Orthorhombic Cr2OTeI2 from first principles

Cr2OTeI2 was modelled from Cr2OSBr2 (Pmm2; itself made from CrSBr by substitution) by replacing S by Te, then replacing Br by I.

We optimised the atoms and lattice with plane-wave rev-vdW-DF2 in VASP, keeping the symmetry. We then ran r2SCAN+rVV10 (VASP) on the result.

Computing times, on virtual CPUs of a shared server
Method | k-points | One run
rev-vdW-DF2 (VASP) | 11×6×5 | 2.9 min on 12 CPUs
r2SCAN+rVV10 (VASP) | 11×6×5 | 10 min on 16 CPUs
One run is the wall time to compute the 6-atom cell from scratch, at fixed geometry with those k-points, plus any analysis of its bands, orbitals and charges, which differs between methods.

A machine-learned potential finds that this structure, once disturbed, distorts and gains at least 154 meV per atom. The density of states is a broadened average over interpolated bands, and can be 20% or more from the value at the Fermi level itself. rev-vdW-DF2 often misses the gap of magnetic compounds like this one. The formation energy's elemental references include the I2 molecule. The spins were started parallel, and another order may lie lower.

data_Cr2OTeI2
_symmetry_space_group_name_H-M 'Pmm2'
_symmetry_Int_Tables_number 25
_cell_length_a 3.49
_cell_length_b 5.282
_cell_length_c 8.23
_cell_angle_alpha 90
_cell_angle_beta 90
_cell_angle_gamma 90
loop_
_atom_site_label
_atom_site_fract_x
_atom_site_fract_y
_atom_site_fract_z
O1 0 0 0.0529
Te1 0.5 0.5 0.8667
Cr1 0.5 0 0.944
Cr2 0 0.5 0.1102
I1 0 0 0.6701
I2 0.5 0.5 0.3562

Method | Formation energy (eV/atom) | Spin moment per atom (μB) | Volume per atom (Å³) | Density of states at E_F (states/eV per atom)
rev-vdW-DF2 | −0.534 | 1.02 | 25.29 | 0.57
r2SCAN+rVV10 | n/a | 1.03 | n/a | 0.48

It has no band gap in rev-vdW-DF2, and the states at the Fermi level are mainly Cr d.